Crystal record: Sb2Ga3P4As (R3m)

This crystal was modelled from In2Ga3P4As (R3m; itself made from GaP by substitution) by replacing In by Sb.

How was it computed?
r2SCAN: meta-GGA DFT (VASP), gave the structure
PBEsol: plane-wave DFT (VASP), relaxed for itself
PET-OMAD-S: machine-learned potential, relaxed for itself

Computing times, on virtual CPUs of a shared Intel Xeon server
Method | k-points | One run
r2SCAN (VASP) | 10×10×10 | 3 min on 12 CPUs
PBEsol (VASP) | 10×10×10 | 3.9 min on 4 CPUs
rSCAN (VASP) | 10×10×10 | 23 min on 6 CPUs
mBEEF (VASP) | 10×10×10 | 7.3 min on 4 CPUs
HSE06 (VASP) | 5×5×5 | 66 min on 16 CPUs
PET-OMAD-S | n/a | under 1 s on 1 CPU
One run is the wall time to compute the 10-atom cell from scratch, at fixed geometry with those k-points, plus any analysis of its bands, orbitals and charges, which differs between methods.

A machine-learned potential finds that this structure, once disturbed, distorts and gains at least 58 meV per atom. The formation energy's elemental references include orthorhombic P. The density of states is a broadened average over interpolated bands, and can be 20% or more from the value at the Fermi level itself.

Where are the atoms?
The crystal is trigonal (R3m). Its primitive cell in fractional coordinates:
a, b, c = 3.855, 3.855, 19.119 Å; α, β, γ = 90°, 95.79°, 60°
P 0.1066 0.9467 0.1598
P 0.93 0.535 0.395
P 0.7067 0.1467 0.56
P 0.484 0.758 0.726
Ga 0.6225 0.1888 0.4337
Ga 0.3997 0.8001 0.5996
Ga 0.1768 0.4116 0.7653
As 0.2661 0.367 0.8991
Sb 0.9857 0.0071 0.9786
Sb 0.8219 0.589 0.2329

What is known of its stability?
At 0 K, PET-OMAD-S finds it unstable, with imaginary vibration at the zone centre (down to 33i cm⁻¹).

What does the calculation predict?
Formation energy (eV/atom): r2SCAN gives −0.125, PBEsol gives −0.059, PET-OMAD-S gives −0.061
Volume per atom (Å³): r2SCAN gives 24.44, PBEsol gives 23.55, PET-OMAD-S gives 24.15
Density of states at E_F (states/eV per atom): r2SCAN gives 0.31, PBEsol gives 0.31

It has no band gap in r2SCAN.